Relaxed structures: ZrTi4NbN6

In ZrTi4NbN6, every Nb atom was replaced by V, Mo or Hf. Each began in the structure of ZrTi4NbN6, and the atoms and the lattice relaxed within its symmetry.

ZrTi4NbN6 (P3m1), relaxed in optPBE-vdW (VASP):
{"group": "P3m1", "cell": {"a": 3.071, "c": 15.145}, "sites": [["N", "1a", 0, 0, 0.084], ["N", "1a", 0, 0, 0.5882], ["N", "1b", "1/3", "2/3", 0.2424], ["N", "1b", "1/3", "2/3", 0.749], ["N", "1c", "2/3", "1/3", 0.4286], ["N", "1c", "2/3", "1/3", 0.9079], ["Nb", "1b", "1/3", "2/3", 0.9962], ["Ti", "1a", 0, 0, 0.8291], ["Ti", "1b", "1/3", "2/3", 0.5079], ["Ti", "1c", "2/3", "1/3", 0.1631], ["Ti", "1c", "2/3", "1/3", 0.668], ["Zr", "1a", 0, 0, 0.3357]]}

ZrTi4NbN6 (P3m1), relaxed in HSE06 (our DFT code):
{"group": "P3m1", "cell": {"a": 3.03, "c": 14.975}, "sites": [["N", "1a", 0, 0, 0.0848], ["N", "1a", 0, 0, 0.5883], ["N", "1b", "1/3", "2/3", 0.2412], ["N", "1b", "1/3", "2/3", 0.7492], ["N", "1c", "2/3", "1/3", 0.4298], ["N", "1c", "2/3", "1/3", 0.9065], ["Nb", "1b", "1/3", "2/3", 0.9958], ["Ti", "1a", 0, 0, 0.8297], ["Ti", "1b", "1/3", "2/3", 0.5081], ["Ti", "1c", "2/3", "1/3", 0.1627], ["Ti", "1c", "2/3", "1/3", 0.6681], ["Zr", "1a", 0, 0, 0.3356]]}

ZrTi4NbN6 (P3m1), relaxed in HSE12 (our DFT code):
{"group": "P3m1", "cell": {"a": 3.024, "c": 14.967}, "sites": [["N", "1a", 0, 0, 0.0852], ["N", "1a", 0, 0, 0.5883], ["N", "1b", "1/3", "2/3", 0.2409], ["N", "1b", "1/3", "2/3", 0.7492], ["N", "1c", "2/3", "1/3", 0.4302], ["N", "1c", "2/3", "1/3", 0.906], ["Nb", "1b", "1/3", "2/3", 0.9957], ["Ti", "1a", 0, 0, 0.8298], ["Ti", "1b", "1/3", "2/3", 0.5082], ["Ti", "1c", "2/3", "1/3", 0.1626], ["Ti", "1c", "2/3", "1/3", 0.6681], ["Zr", "1a", 0, 0, 0.3357]]}

ZrTi4VN6 (P3m1), relaxed in PBEsol (our DFT code):
{"group": "P3m1", "cell": {"a": 3.0, "c": 14.705}, "sites": [["N", "1a", 0, 0, 0.0734], ["N", "1a", 0, 0, 0.5907], ["N", "1b", "1/3", "2/3", 0.2349], ["N", "1b", "1/3", "2/3", 0.7552], ["N", "1c", "2/3", "1/3", 0.4282], ["N", "1c", "2/3", "1/3", 0.9177], ["Ti", "1a", 0, 0, 0.8371], ["Ti", "1b", "1/3", "2/3", 0.5083], ["Ti", "1c", "2/3", "1/3", 0.1547], ["Ti", "1c", "2/3", "1/3", 0.6721], ["V", "1b", "1/3", "2/3", 0.9958], ["Zr", "1a", 0, 0, 0.3319]]}

ZrTi4VN6 (P3m1), relaxed in optPBE-vdW (VASP):
{"group": "P3m1", "cell": {"a": 3.042, "c": 14.896}, "sites": [["N", "1a", 0, 0, 0.074], ["N", "1a", 0, 0, 0.5905], ["N", "1b", "1/3", "2/3", 0.2355], ["N", "1b", "1/3", "2/3", 0.7551], ["N", "1c", "2/3", "1/3", 0.4276], ["N", "1c", "2/3", "1/3", 0.9173], ["Ti", "1a", 0, 0, 0.8371], ["Ti", "1b", "1/3", "2/3", 0.5082], ["Ti", "1c", "2/3", "1/3", 0.1549], ["Ti", "1c", "2/3", "1/3", 0.6719], ["V", "1b", "1/3", "2/3", 0.996], ["Zr", "1a", 0, 0, 0.3319]]}

ZrTi4VN6 (P3m1), relaxed in HSE06 (our DFT code):
{"group": "P3m1", "cell": {"a": 3.0, "c": 14.728}, "sites": [["N", "1a", 0, 0, 0.0746], ["N", "1a", 0, 0, 0.5907], ["N", "1b", "1/3", "2/3", 0.2341], ["N", "1b", "1/3", "2/3", 0.7556], ["N", "1c", "2/3", "1/3", 0.4286], ["N", "1c", "2/3", "1/3", 0.9164], ["Ti", "1a", 0, 0, 0.8385], ["Ti", "1b", "1/3", "2/3", 0.5084], ["Ti", "1c", "2/3", "1/3", 0.1538], ["Ti", "1c", "2/3", "1/3", 0.6721], ["V", "1b", "1/3", "2/3", 0.9955], ["Zr", "1a", 0, 0, 0.3316]]}

ZrTi4VN6 (P3m1), relaxed in HSE12 (our DFT code):
{"group": "P3m1", "cell": {"a": 2.996, "c": 14.698}, "sites": [["N", "1a", 0, 0, 0.0747], ["N", "1a", 0, 0, 0.5909], ["N", "1b", "1/3", "2/3", 0.2335], ["N", "1b", "1/3", "2/3", 0.7559], ["N", "1c", "2/3", "1/3", 0.429], ["N", "1c", "2/3", "1/3", 0.9161], ["Ti", "1a", 0, 0, 0.8393], ["Ti", "1b", "1/3", "2/3", 0.5089], ["Ti", "1c", "2/3", "1/3", 0.1536], ["Ti", "1c", "2/3", "1/3", 0.672], ["V", "1b", "1/3", "2/3", 0.9948], ["Zr", "1a", 0, 0, 0.3315]]}

ZrTi4MoN6 (P3m1), unstable to distortion according to a learned potential, relaxed in PBEsol (our DFT code):
{"group": "P3m1", "cell": {"a": 3.016, "c": 14.903}, "sites": [["Mo", "1b", "1/3", "2/3", 0.9959], ["N", "1a", 0, 0, 0.0816], ["N", "1a", 0, 0, 0.5891], ["N", "1b", "1/3", "2/3", 0.2392], ["N", "1b", "1/3", "2/3", 0.7512], ["N", "1c", "2/3", "1/3", 0.4292], ["N", "1c", "2/3", "1/3", 0.9096], ["Ti", "1a", 0, 0, 0.8307], ["Ti", "1b", "1/3", "2/3", 0.5082], ["Ti", "1c", "2/3", "1/3", 0.1614], ["Ti", "1c", "2/3", "1/3", 0.6693], ["Zr", "1a", 0, 0, 0.3346]]}

ZrTi4MoN6 (P3m1), unstable to distortion according to a learned potential, relaxed in optPBE-vdW (VASP):
{"group": "P3m1", "cell": {"a": 3.058, "c": 15.104}, "sites": [["Mo", "1b", "1/3", "2/3", 0.996], ["N", "1a", 0, 0, 0.0823], ["N", "1a", 0, 0, 0.5888], ["N", "1b", "1/3", "2/3", 0.2398], ["N", "1b", "1/3", "2/3", 0.7511], ["N", "1c", "2/3", "1/3", 0.4287], ["N", "1c", "2/3", "1/3", 0.9092], ["Ti", "1a", 0, 0, 0.8306], ["Ti", "1b", "1/3", "2/3", 0.5081], ["Ti", "1c", "2/3", "1/3", 0.1616], ["Ti", "1c", "2/3", "1/3", 0.669], ["Zr", "1a", 0, 0, 0.3347]]}

ZrTi4MoN6 (P3m1), unstable to distortion according to a learned potential, relaxed in HSE06 (our DFT code):
{"group": "P3m1", "cell": {"a": 3.01, "c": 14.983}, "sites": [["Mo", "1b", "1/3", "2/3", 0.996], ["N", "1a", 0, 0, 0.0836], ["N", "1a", 0, 0, 0.5886], ["N", "1b", "1/3", "2/3", 0.2384], ["N", "1b", "1/3", "2/3", 0.7512], ["N", "1c", "2/3", "1/3", 0.4306], ["N", "1c", "2/3", "1/3", 0.9075], ["Ti", "1a", 0, 0, 0.8298], ["Ti", "1b", "1/3", "2/3", 0.5084], ["Ti", "1c", "2/3", "1/3", 0.162], ["Ti", "1c", "2/3", "1/3", 0.6691], ["Zr", "1a", 0, 0, 0.3349]]}

ZrTi4MoN6 (P3m1), unstable to distortion according to a learned potential, relaxed in HSE12 (our DFT code):
{"group": "P3m1", "cell": {"a": 3.003, "c": 14.98}, "sites": [["Mo", "1b", "1/3", "2/3", 0.9959], ["N", "1a", 0, 0, 0.0843], ["N", "1a", 0, 0, 0.5886], ["N", "1b", "1/3", "2/3", 0.238], ["N", "1b", "1/3", "2/3", 0.7512], ["N", "1c", "2/3", "1/3", 0.4312], ["N", "1c", "2/3", "1/3", 0.9066], ["Ti", "1a", 0, 0, 0.8298], ["Ti", "1b", "1/3", "2/3", 0.5086], ["Ti", "1c", "2/3", "1/3", 0.1619], ["Ti", "1c", "2/3", "1/3", 0.669], ["Zr", "1a", 0, 0, 0.3351]]}

ZrTi4HfN6 (P3m1), relaxed in optPBE-vdW (VASP):
{"group": "P3m1", "cell": {"a": 3.102, "c": 15.102}, "sites": [["Hf", "1b", "1/3", "2/3", 0.9962], ["N", "1a", 0, 0, 0.0833], ["N", "1a", 0, 0, 0.5878], ["N", "1b", "1/3", "2/3", 0.2446], ["N", "1b", "1/3", "2/3", 0.7473], ["N", "1c", "2/3", "1/3", 0.4283], ["N", "1c", "2/3", "1/3", 0.9088], ["Ti", "1a", 0, 0, 0.8259], ["Ti", "1b", "1/3", "2/3", 0.5077], ["Ti", "1c", "2/3", "1/3", 0.1662], ["Ti", "1c", "2/3", "1/3", 0.6679], ["Zr", "1a", 0, 0, 0.3362]]}

ZrTi4HfN6 (P3m1), relaxed in HSE12 (our DFT code):
{"group": "P3m1", "cell": {"a": 3.055, "c": 14.957}, "sites": [["Hf", "1b", "1/3", "2/3", 0.9959], ["N", "1a", 0, 0, 0.085], ["N", "1a", 0, 0, 0.5876], ["N", "1b", "1/3", "2/3", 0.2436], ["N", "1b", "1/3", "2/3", 0.7468], ["N", "1c", "2/3", "1/3", 0.43], ["N", "1c", "2/3", "1/3", 0.9068], ["Ti", "1a", 0, 0, 0.8254], ["Ti", "1b", "1/3", "2/3", 0.5075], ["Ti", "1c", "2/3", "1/3", 0.1666], ["Ti", "1c", "2/3", "1/3", 0.6681], ["Zr", "1a", 0, 0, 0.3365]]}
